Trigonal MoInO2 from first principles

MoInO2 was modelled from MoGaO2 (R-3m) by replacing Ga by In.

How was it computed?
Structure relaxed by r2SCAN in the program VASP. Also run on that structure: the hybrid HSE06 (VASP) and RPA@r2SCAN (VASP). Relaxed separately: the machine-learned potential PET-MAD-S 1.6.

Computing times, on virtual CPUs of a shared Intel Xeon server
Method | k-points | One run
r2SCAN (VASP) | 14×14×14 | not given
rSCAN (VASP) | 14×14×14 | not given
TASK (VASP) | 14×14×14 | not given
HSE06 (VASP) | 12×12×12 | not given
RPA@r2SCAN (VASP) | n/a | not given
PET-MAD-S 1.6 | n/a | under 1 s on 1 CPU
PBEsol+DMFT (w2dynamics) | 16×16×16 | 7.8 min on 8 CPUs
One run is the wall time to compute the 4-atom cell from scratch, at fixed geometry with those k-points, plus any analysis of its bands, orbitals and charges, which differs between methods. HSE06 (VASP) takes its exact exchange from every second k-point along each axis. The RPA's time for a cell covers about twenty starts of its program, on the primitive cell and several k-meshes, which count as one run. DMFT's k-points and times are for primitive cells, which can have fewer atoms, and one run covers its bands and all the iterations of its loop.

The RPA's numerical error is about 5 meV per atom in a crystal with a clear gap and 15 in one without, or at times three times that, so it doesn't resolve smaller differences. The Fermi velocity is from interpolated bands, which at times puts it 10 to 20% too low. HSE06 tends to make a metal's bands too wide and its moments too large, so a GGA is often nearer to measurement. The density of states is a broadened average over interpolated bands, and can be 20% or more from the value at the Fermi level itself.

Where are the atoms?
The crystal is trigonal (R-3m). Its primitive cell in fractional coordinates:
a, b, c = 2.883, 2.883, 7.419 Å; α, β, γ = 101.2°, 90°, 120°
O 0.8934 0.7868 0.6802
O 0.1066 0.2132 0.3198
In 0 0 0
Mo 0.5 0 0.5

What does the calculation predict?
Property | Method and value
Formation energy (eV/atom) | r2SCAN gives −1.412, RPA@r2SCAN gives −1.330
Volume per atom (Å³) | r2SCAN gives 13.01, PET-MAD-S 1.6 gives 12.99
Bulk modulus (GPa) | PET-MAD-S 1.6 gives 146
Density of states at E_F (states/eV per atom) | r2SCAN gives 0.44, HSE06 gives 0.29
Mean Fermi velocity (10⁵ m/s) | r2SCAN gives 5.9, HSE06 gives 8.2

It has no band gap in r2SCAN. It has none in HSE06 either. Dynamical mean-field theory (PBEsol+DMFT in w2dynamics; U = 3.7 eV and J = 0.53 eV on Mo d; a static U of 8 eV on O p) describes the paramagnet at 600 K. Such results depend on U and J, and some true Mott insulators stay metals. The paramagnet is a Fermi liquid. It has a mass enhancement of 1.2 and no large unscreened d moment.

What is known of its stability?
At 0 K, PET-MAD-S 1.6 finds it unstable, with imaginary vibration in a supercell of 64 atoms (down to 489i cm⁻¹).